YCoTeO6 (P-31c)

The starting structure is that of TbCrTeO6 (P-31c), with Cr replaced by Co, and Tb replaced by Y.

VASP relaxed the atoms and the lattice in PBE+U, with PBE PAW potentials (O, Co, Y_sv, Te), a 520 eV cutoff, Gaussian smearing of 0.05 eV, U = 3.32 eV on Co d and 5×5×2 k-points along the computed cell's own vectors. r2SCAN was run once at that geometry, with no U, from the same starting spins. The spins are collinear and spin–orbit coupling is left out, so no moment has an orbital part. An atom's moment is the part within a sphere round it, so the atoms' moments needn't add up to the cell's.

Computing times, on virtual CPUs of a shared server
Method | k-points | Work | Runs | Total CPU time
PBE+U (VASP) | 5×5×2 | 1 cell of 18 atoms, relaxed | 19 | 6.9 h
r2SCAN (VASP) | 5×5×2 | 1 cell of 18 atoms, fixed geometry | 1 | 19 min
A total includes any relaxation, mostly from another method's geometry, and further runs for band edges, spin states, other properties or references, whose cells and meshes can differ.

The PBE+U formation energy is against the pure elements, each relaxed by the same method but with no U on Co. It includes the fitted corrections of Wang et al. (2021) that the Materials Project uses: −0.687 eV for each O and −1.638 eV for each Co. In a test on known compounds, such values lay typically 0.05 eV per atom from measured enthalpies, and over 0.18 in one case of ten. It doesn't show whether the crystal is stable against other compounds.

The crystal is trigonal (P-31c). Its 18-atom cell in POSCAR format:
YCoTeO6
1.0
5.053 0 0
-2.5265 4.376 0
0 0 9.8882
O Co Y Te
12 2 2 2
Direct
0.6349 0.6387 0.3589
0.0038 0.3651 0.3589
0.3613 0.9962 0.3589
0.3651 0.3613 0.6411
0.9962 0.6349 0.6411
0.6387 0.0038 0.6411
0.3613 0.3651 0.1411
0.0038 0.6387 0.1411
0.6349 0.9962 0.1411
0.6387 0.6349 0.8589
0.9962 0.3613 0.8589
0.3651 0.0038 0.8589
0.3333 0.6667 0.25
0.6667 0.3333 0.75
0 0 0.5
0 0 0
0.3333 0.6667 0.75
0.6667 0.3333 0.25

Spin moments in μB, in the same order of atoms:
PBE+U: 0.00 0.00 0.00 0.00 0.00 0.00 0.00 0.00 0.00 0.00 0.00 0.00 0.00 0.00 0.00 0.00 0.00 0.00
r2SCAN: 0.00 0.00 0.00 0.00 0.00 0.00 0.00 0.00 0.00 0.00 0.00 0.00 0.00 0.00 0.00 0.00 0.00 0.00

Net spin moment of the 18-atom cell: PBE+U gives 0.00 μB, r2SCAN gives 0.00 μB
Formation energy: PBE+U gives −2.246 eV/atom
Volume: PBE+U gives 12.15 Å³ per atom

In PBE+U the state given has no atom with a moment of 0.1 μB or more, and a gap at the computed k-points. Its spins started with sizes of 0.6 μB on Co. The crystal was first relaxed from a start with parallel spins, and one other pattern of signs was then tried at that geometry. That ended with much the same moments as the first. An order that wasn't tried may lie lower. The same was done from high starting moments on Co, which ended 46 meV per atom higher, with up to 3.1 μB on Co. The relaxation kept the symmetry of the atoms and their starting spins. Any distortions of under 0.02 Å were then averaged out.